Relaxed structures: InAl3O6

Biaxial strain was applied to InAl3O6 in the (100) plane. Positive strain is tensile. Indices refer to the conventional cell of the ordered crystal (Cm). The atoms and the rest of the lattice relaxed, so that the only stress is the imposed one.

InAl3O6 (Cm), -0.75% biaxial strain in the (100) plane, relaxed in PBEsol (VASP):
{"group": "Cm", "cell": {"a": 12.335, "b": 3.024, "c": 5.782, "beta": 102.6}, "sites": [["Al", "2a", 0.0843, 0, 0.7903], ["Al", "2a", 0.3471, 0, 0.6914], ["Al", "2a", 0.4018, 0.5, 0.199], ["In", "2a", 0.1543, 0.5, 0.321], ["O", "2a", 0.006, 0.5, 0.7391], ["O", "2a", 0.1651, 0, 0.0791], ["O", "2a", 0.1804, 0, 0.5971], ["O", "2a", 0.3358, 0.5, 0.4493], ["O", "2a", 0.347, 0.5, 0.8891], ["O", "2a", 0.4783, 0, 0.2447]]}

InAl3O6 (Cm), -1.5% biaxial strain in the (100) plane, relaxed in PBEsol (VASP):
{"group": "Cm", "cell": {"a": 12.424, "b": 3.001, "c": 5.738, "beta": 102.2}, "sites": [["Al", "2a", 0.0833, 0, 0.7891], ["Al", "2a", 0.3467, 0, 0.6915], ["Al", "2a", 0.4033, 0.5, 0.2004], ["In", "2a", 0.1548, 0.5, 0.3207], ["O", "2a", 0.0049, 0.5, 0.738], ["O", "2a", 0.1647, 0, 0.0768], ["O", "2a", 0.1805, 0, 0.598], ["O", "2a", 0.3354, 0.5, 0.4491], ["O", "2a", 0.3466, 0.5, 0.8908], ["O", "2a", 0.4799, 0, 0.2456]]}

InAl3O6 (Cm), -2.25% biaxial strain in the (100) plane, relaxed in PBEsol (VASP):
{"group": "Cm", "cell": {"a": 12.511, "b": 2.979, "c": 5.695, "beta": 101.79}, "sites": [["Al", "2a", 0.0823, 0, 0.7879], ["Al", "2a", 0.3463, 0, 0.6917], ["Al", "2a", 0.4046, 0.5, 0.2019], ["In", "2a", 0.1554, 0.5, 0.3203], ["O", "2a", 0.0037, 0.5, 0.7371], ["O", "2a", 0.1643, 0, 0.0742], ["O", "2a", 0.1806, 0, 0.5989], ["O", "2a", 0.3351, 0.5, 0.4489], ["O", "2a", 0.3462, 0.5, 0.8928], ["O", "2a", 0.4814, 0, 0.2463]]}

InAl3O6 (Cm), -2.25% biaxial strain in the (100) plane, other dimensions held, relaxed in PBEsol (VASP):
{"group": "Cm", "cell": {"a": 12.229, "b": 2.979, "c": 5.695, "beta": 102.72}, "sites": [["Al", "2a", 0.0844, 0, 0.7896], ["Al", "2a", 0.3458, 0, 0.6917], ["Al", "2a", 0.4007, 0.5, 0.1999], ["In", "2a", 0.1542, 0.5, 0.3181], ["O", "2a", 0.005, 0.5, 0.7416], ["O", "2a", 0.1706, 0, 0.0764], ["O", "2a", 0.18, 0, 0.5957], ["O", "2a", 0.336, 0.5, 0.4518], ["O", "2a", 0.3444, 0.5, 0.8898], ["O", "2a", 0.4791, 0, 0.2455]]}
